Relaxed structures: Ni2OSBr2

Hydrostatic pressure was applied to Ni2OSBr2. The atoms and the lattice relaxed at each pressure.

Ni2OSBr2 (Pmm2), spin-polarized, unstable to distortion according to a learned potential, relaxed in LDA (CP2K):
{"group": "Pmm2", "cell": {"a": 3.255, "b": 4.156, "c": 7.696}, "sites": [["Br", "1a", 0, 0, 0.6606], ["Br", "1d", 0.5, 0.5, 0.3374], ["Ni", "1b", 0, 0.5, 0.1108], ["Ni", "1c", 0.5, 0, 0.8802], ["O", "1d", 0.5, 0.5, 0.9517], ["S", "1a", 0, 0, 0.0594]]}

Ni2OSBr2 (Pmm2), at 1.5 GPa, spin-polarized, relaxed in rev-vdW-DF2 (VASP):
{"group": "Pmm2", "cell": {"a": 3.292, "b": 4.248, "c": 7.609}, "sites": [["Br", "1a", 0, 0, 0.6539], ["Br", "1d", 0.5, 0.5, 0.3442], ["Ni", "1b", 0, 0.5, 0.1131], ["Ni", "1c", 0.5, 0, 0.8772], ["O", "1d", 0.5, 0.5, 0.9486], ["S", "1a", 0, 0, 0.063]]}

Ni2OSBr2 (Pmm2), at 1.5 GPa, spin-polarized, relaxed in LDA (CP2K):
{"group": "Pmm2", "cell": {"a": 3.249, "b": 4.138, "c": 7.474}, "sites": [["Br", "1a", 0, 0, 0.6527], ["Br", "1d", 0.5, 0.5, 0.3454], ["Ni", "1b", 0, 0.5, 0.1135], ["Ni", "1c", 0.5, 0, 0.8775], ["O", "1d", 0.5, 0.5, 0.9492], ["S", "1a", 0, 0, 0.0618]]}

Ni2OSBr2 (Pmm2), at 3 GPa, spin-polarized, relaxed in rev-vdW-DF2 (VASP):
{"group": "Pmm2", "cell": {"a": 3.283, "b": 4.233, "c": 7.425}, "sites": [["Br", "1a", 0, 0, 0.6477], ["Br", "1d", 0.5, 0.5, 0.3503], ["Ni", "1b", 0, 0.5, 0.1149], ["Ni", "1c", 0.5, 0, 0.8753], ["O", "1d", 0.5, 0.5, 0.9461], ["S", "1a", 0, 0, 0.0657]]}

Ni2OSBr2 (Pmm2), at 3 GPa, spin-polarized, relaxed in LDA (CP2K):
{"group": "Pmm2", "cell": {"a": 3.243, "b": 4.124, "c": 7.315}, "sites": [["Br", "1a", 0, 0, 0.6472], ["Br", "1d", 0.5, 0.5, 0.3507], ["Ni", "1b", 0, 0.5, 0.1153], ["Ni", "1c", 0.5, 0, 0.8757], ["O", "1d", 0.5, 0.5, 0.9472], ["S", "1a", 0, 0, 0.0639]]}

Ni2OSBr2 (Pmm2), at 4.5 GPa, spin-polarized, relaxed in rev-vdW-DF2 (VASP):
{"group": "Pmm2", "cell": {"a": 3.276, "b": 4.221, "c": 7.273}, "sites": [["Br", "1a", 0, 0, 0.643], ["Br", "1d", 0.5, 0.5, 0.3549], ["Ni", "1b", 0, 0.5, 0.1162], ["Ni", "1c", 0.5, 0, 0.874], ["O", "1d", 0.5, 0.5, 0.9438], ["S", "1a", 0, 0, 0.0682]]}

Ni2OSBr2 (Pmm2), at 4.5 GPa, spin-polarized, relaxed in LDA (CP2K):
{"group": "Pmm2", "cell": {"a": 3.237, "b": 4.114, "c": 7.187}, "sites": [["Br", "1a", 0, 0, 0.643], ["Br", "1d", 0.5, 0.5, 0.3549], ["Ni", "1b", 0, 0.5, 0.1165], ["Ni", "1c", 0.5, 0, 0.8745], ["O", "1d", 0.5, 0.5, 0.9452], ["S", "1a", 0, 0, 0.0659]]}
